Relaxed structures: Ni2AuZn

Hydrostatic pressure was applied to Ni2AuZn. The atoms and the lattice relaxed at each pressure.

Ni2AuZn (P4/mmm), spin-polarized, relaxed in LDA (our DFT code):
{"group": "P4/mmm", "cell": {"a": 3.718, "c": 3.543}, "sites": [["Au", "1a", 0, 0, 0], ["Ni", "2e", 0, 0.5, 0.5], ["Zn", "1c", 0.5, 0.5, 0]]}

Ni2AuZn (P4/mmm), at 2.5 GPa, spin-polarized, relaxed in PBEsol (VASP):
{"group": "P4/mmm", "cell": {"a": 3.742, "c": 3.568}, "sites": [["Au", "1a", 0, 0, 0], ["Ni", "2e", 0, 0.5, 0.5], ["Zn", "1c", 0.5, 0.5, 0]]}

Ni2AuZn (P4/mmm), at 2.5 GPa, spin-polarized, relaxed in LDA (our DFT code):
{"group": "P4/mmm", "cell": {"a": 3.702, "c": 3.53}, "sites": [["Au", "1a", 0, 0, 0], ["Ni", "2e", 0, 0.5, 0.5], ["Zn", "1c", 0.5, 0.5, 0]]}

Ni2AuZn (P4/mmm), at 2.5 GPa, spin-polarized, relaxed in r2SCAN (our DFT code):
{"group": "P4/mmm", "cell": {"a": 3.741, "c": 3.617}, "sites": [["Au", "1a", 0, 0, 0], ["Ni", "2e", 0, 0.5, 0.5], ["Zn", "1c", 0.5, 0.5, 0]]}

Ni2AuZn (P4/mmm), at 5 GPa, spin-polarized, relaxed in PBEsol (VASP):
{"group": "P4/mmm", "cell": {"a": 3.726, "c": 3.554}, "sites": [["Au", "1a", 0, 0, 0], ["Ni", "2e", 0, 0.5, 0.5], ["Zn", "1c", 0.5, 0.5, 0]]}

Ni2AuZn (P4/mmm), at 5 GPa, spin-polarized, relaxed in LDA (our DFT code):
{"group": "P4/mmm", "cell": {"a": 3.688, "c": 3.518}, "sites": [["Au", "1a", 0, 0, 0], ["Ni", "2e", 0, 0.5, 0.5], ["Zn", "1c", 0.5, 0.5, 0]]}

Ni2AuZn (P4/mmm), at 5 GPa, spin-polarized, relaxed in r2SCAN (our DFT code):
{"group": "P4/mmm", "cell": {"a": 3.725, "c": 3.603}, "sites": [["Au", "1a", 0, 0, 0], ["Ni", "2e", 0, 0.5, 0.5], ["Zn", "1c", 0.5, 0.5, 0]]}

Ni2AuZn (P4/mmm), at 7.5 GPa, spin-polarized, relaxed in PBEsol (VASP):
{"group": "P4/mmm", "cell": {"a": 3.711, "c": 3.542}, "sites": [["Au", "1a", 0, 0, 0], ["Ni", "2e", 0, 0.5, 0.5], ["Zn", "1c", 0.5, 0.5, 0]]}

Ni2AuZn (P4/mmm), at 7.5 GPa, spin-polarized, relaxed in LDA (our DFT code):
{"group": "P4/mmm", "cell": {"a": 3.674, "c": 3.507}, "sites": [["Au", "1a", 0, 0, 0], ["Ni", "2e", 0, 0.5, 0.5], ["Zn", "1c", 0.5, 0.5, 0]]}

Ni2AuZn (P4/mmm), at 7.5 GPa, spin-polarized, relaxed in r2SCAN (our DFT code):
{"group": "P4/mmm", "cell": {"a": 3.709, "c": 3.589}, "sites": [["Au", "1a", 0, 0, 0], ["Ni", "2e", 0, 0.5, 0.5], ["Zn", "1c", 0.5, 0.5, 0]]}
